Relaxed structures: PtPd3Ni2Si3

Films of PtPd3Ni2Si3 with (010) faces were cut to different thicknesses. Each has the bulk's composition, and bare surfaces. Indices refer to the conventional cell of the ordered crystal (Amm2). On the hexagonal axes of the simpler crystal in which Ni and Pt aren't told apart, (010) is of the type {10-10}. The in-plane lattice was held at the bulk's, and all atoms relaxed.

The (010) surface of PtPd3Ni2Si3 (Amm2), 5.3 Å film, relaxed in PBEsol:
9
Lattice="6.2739 0 0 0 3.5239 0 0 0 17.4027" pbc="T T F"
Pd 4.715 1.762 6.642
Si 0.007 0 6.92
Ni 2.19 0 7.426
Pt 4.554 0 8.701
Pd 0.595 1.762 8.701
Si 2.986 1.762 8.701
Ni 2.19 0 9.977
Si 0.007 0 10.483
Pd 4.715 1.762 10.761

The (010) surface of PtPd3Ni2Si3 (Amm2), 10.6 Å film, relaxed in PBEsol:
18
Lattice="6.2739 0 0 0 3.5239 0 0 0 22.6823" pbc="T T F"
Pd 4.72 1.762 6.663
Si 0.07 0 6.924
Ni 2.293 0 7.391
Si 3.057 1.762 8.621
Pd 0.665 1.762 8.657
Pt 4.695 0 8.767
Ni 2.257 0 10.038
Si 6.264 0 10.514
Pd 4.212 1.762 10.911
Pd 1.075 1.762 11.772
Si 3.127 0 12.168
Ni 5.394 0 12.644
Pt 1.558 0 13.916
Pd 3.802 1.762 14.026
Si 6.194 1.762 14.062
Ni 5.43 0 15.291
Si 3.207 0 15.758
Pd 1.583 1.762 16.02

The (010) surface of PtPd3Ni2Si3 (Amm2), 15.8 Å film, relaxed in PBEsol:
27
Lattice="6.2739 0 0 0 3.5239 0 0 0 27.9619" pbc="T T F"
Pd 4.758 1.762 6.662
Si 0.099 0 6.927
Ni 2.318 0 7.393
Si 3.084 1.762 8.626
Pd 0.694 1.762 8.666
Pt 4.718 0 8.763
Ni 2.282 0 10.044
Si 0.016 0 10.509
Pd 4.233 1.762 10.91
Pd 1.119 1.762 11.778
Si 3.133 0 12.184
Ni 5.418 0 12.633
Pt 1.576 0 13.981
Pd 3.793 1.762 13.981
Si 6.174 1.762 13.981
Ni 5.418 0 15.329
Si 3.133 0 15.778
Pd 1.119 1.762 16.183
Pd 4.233 1.762 17.052
Si 0.016 0 17.453
Ni 2.282 0 17.918
Pt 4.718 0 19.199
Pd 0.694 1.762 19.296
Si 3.084 1.762 19.336
Ni 2.318 0 20.569
Si 0.099 0 21.035
Pd 4.758 1.762 21.3

The (010) surface of PtPd3Ni2Si3 (Amm2), 21.1 Å film, relaxed in PBEsol:
36
Lattice="6.2739 0 0 0 3.5239 0 0 0 33.2415" pbc="T T F"
Pd 4.772 1.762 6.662
Si 0.114 0 6.926
Ni 2.334 0 7.393
Si 3.099 1.762 8.626
Pd 0.709 1.762 8.666
Pt 4.733 0 8.762
Ni 2.297 0 10.045
Si 0.029 0 10.51
Pd 4.248 1.762 10.909
Pd 1.133 1.762 11.778
Si 3.148 0 12.187
Ni 5.433 0 12.633
Pt 1.588 0 13.978
Pd 3.807 1.762 13.983
Si 6.187 1.762 13.985
Ni 5.429 0 15.331
Si 3.144 0 15.775
Pd 1.124 1.762 16.182
Pd 4.261 1.762 17.06
Si 0.007 0 17.467
Ni 2.292 0 17.91
Pt 4.725 0 19.264
Pd 0.67 1.762 19.259
Si 3.05 1.762 19.257
Ni 2.296 0 20.609
Si 0.011 0 21.054
Pd 4.27 1.762 21.464
Pd 1.111 1.762 22.333
Si 3.166 0 22.731
Ni 5.434 0 23.197
Pt 1.596 0 24.48
Pd 3.846 1.762 24.575
Si 6.236 1.762 24.615
Ni 5.471 0 25.848
Si 3.251 0 26.315
Pd 1.635 1.762 26.58
